Relaxed structures: Cs2TeCl6

In Cs2TeCl6, every Cl atom was replaced by Br or I. Each began in the structure of Cs2TeCl6, and the atoms and the lattice relaxed within its symmetry.

Cs2TeCl6 (Fm-3m), relaxed in OFR2 (VASP):
{"group": "Fm-3m", "cell": {"a": 10.329}, "sites": [["Cl", "24e", 0, 0, 0.2466], ["Cs", "8c", 0.25, 0.25, 0.25], ["Te", "4a", 0, 0, 0]]}

Cs2TeBr6 (Fm-3m), relaxed in OFR2 (VASP):
{"group": "Fm-3m", "cell": {"a": 10.844}, "sites": [["Br", "24e", 0, 0, 0.2495], ["Cs", "8c", 0.25, 0.25, 0.25], ["Te", "4a", 0, 0, 0]]}

Cs2TeI6 (Fm-3m), relaxed in LDA (GPAW):
{"group": "Fm-3m", "cell": {"a": 11.349}, "sites": [["Cs", "8c", 0.25, 0.25, 0.25], ["I", "24e", 0, 0, 0.2562], ["Te", "4a", 0, 0, 0]]}

Cs2TeI6 (Fm-3m), relaxed in OFR2 (VASP):
{"group": "Fm-3m", "cell": {"a": 11.632}, "sites": [["Cs", "8c", 0.25, 0.25, 0.25], ["I", "24e", 0, 0, 0.252], ["Te", "4a", 0, 0, 0]]}

Cs2TeBr6 (Fm-3m), held on the lattice of Cs2TeCl6, relaxed in HSE06 (VASP):
{"group": "Fm-3m", "cell": {"a": 10.732}, "sites": [["Br", "24e", 0, 0, 0.2502], ["Cs", "8c", 0.25, 0.25, 0.25], ["Te", "4a", 0, 0, 0]]}

Cs2TeBr6 (Fm-3m), held on the lattice of Cs2TeCl6, relaxed in PBEsol (VASP):
{"group": "Fm-3m", "cell": {"a": 10.427}, "sites": [["Br", "24e", 0, 0, 0.2574], ["Cs", "8c", 0.25, 0.25, 0.25], ["Te", "4a", 0, 0, 0]]}

Cs2TeBr6 (Fm-3m), held on the lattice of Cs2TeCl6, relaxed in r2SCAN (VASP):
{"group": "Fm-3m", "cell": {"a": 10.546}, "sites": [["Br", "24e", 0, 0, 0.2553], ["Cs", "8c", 0.25, 0.25, 0.25], ["Te", "4a", 0, 0, 0]]}

Cs2TeBr6 (Fm-3m), held on the lattice of Cs2TeCl6, relaxed in LDA (GPAW):
{"group": "Fm-3m", "cell": {"a": 10.051}, "sites": [["Br", "24e", 0, 0, 0.2627], ["Cs", "8c", 0.25, 0.25, 0.25], ["Te", "4a", 0, 0, 0]]}

Cs2TeBr6 (Fm-3m), held on the lattice of Cs2TeCl6, relaxed in OFR2 (VASP):
{"group": "Fm-3m", "cell": {"a": 10.33}, "sites": [["Br", "24e", 0, 0, 0.2586], ["Cs", "8c", 0.25, 0.25, 0.25], ["Te", "4a", 0, 0, 0]]}
